KNaBi2O6 (R3)

KNaBi2O6 was modelled from NaNbO3 (R3c) by relaxing it anew from a structure of space group R-3, then replacing 50% of the Na by K in an ordered pattern, then replacing Nb by Bi.

The geometry is from PBE (Quantum ESPRESSO, 45 Ry cutoff) under symmetry constraints. Single-point runs followed with the hybrid PBE0 (VASP) and r2SCAN (VASP). Values from the machine-learned potential SevenNet-0 follow a separate relaxation.

Computing times, on virtual CPUs of a shared server
Method | k-points | One run
PBE (Quantum ESPRESSO) | 5×5×5 | 2.9 min on 2 CPUs
r2SCAN (VASP) | 5×5×5 | not given
PBE0 (VASP) | 3×3×3 | not given
SevenNet-0 | n/a | under 1 s on 1 CPU
One run is the wall time to compute the 10-atom cell from scratch, at fixed geometry with those k-points, plus any analysis of its bands, orbitals and charges, which differs between methods.

Spin-orbit coupling is left out of the properties listed below, though the crystal holds Bi.

Property | Method and value
Band gap (eV) | PBE gives 1.11, PBE0 gives 3.01, r2SCAN gives 1.42
Formation energy (eV/atom) | PBE gives −1.148, SevenNet-0 gives −1.208
Volume per atom (Å³) | PBE gives 16.62, SevenNet-0 gives 16.57
Bulk modulus (GPa) | SevenNet-0 gives 49
Harmonic-mean electron mass (m_e) | PBE gives 0.420

In PBE the gap is indirect; the valence edge is mainly O p.

At 0 K, SevenNet-0 finds no imaginary vibration in a supercell of 80 atoms.

The crystal is trigonal (R3). Its primitive cell in extended XYZ format, in Å:
10
Lattice="2.8684 1.6561 5.8321 -2.8684 1.6561 5.8321 0 -3.3122 5.8321" pbc="T T T"
O -2.151 -0.051 7.525
O 1.031 1.888 7.525
O 1.12 -1.837 7.525
O 2.34 0.059 9.973
O -1.119 -2.056 9.973
O -1.221 1.997 9.973
K 0 0 11.137
Na 0 0 6.395
Bi 0 0 14.666
Bi 0 0 2.789

K has 6 O at 2.61 to 2.83 Å; Na has 6 O at 2.43 to 2.81 Å; Bi has 6 O at 2.13 to 2.19 Å.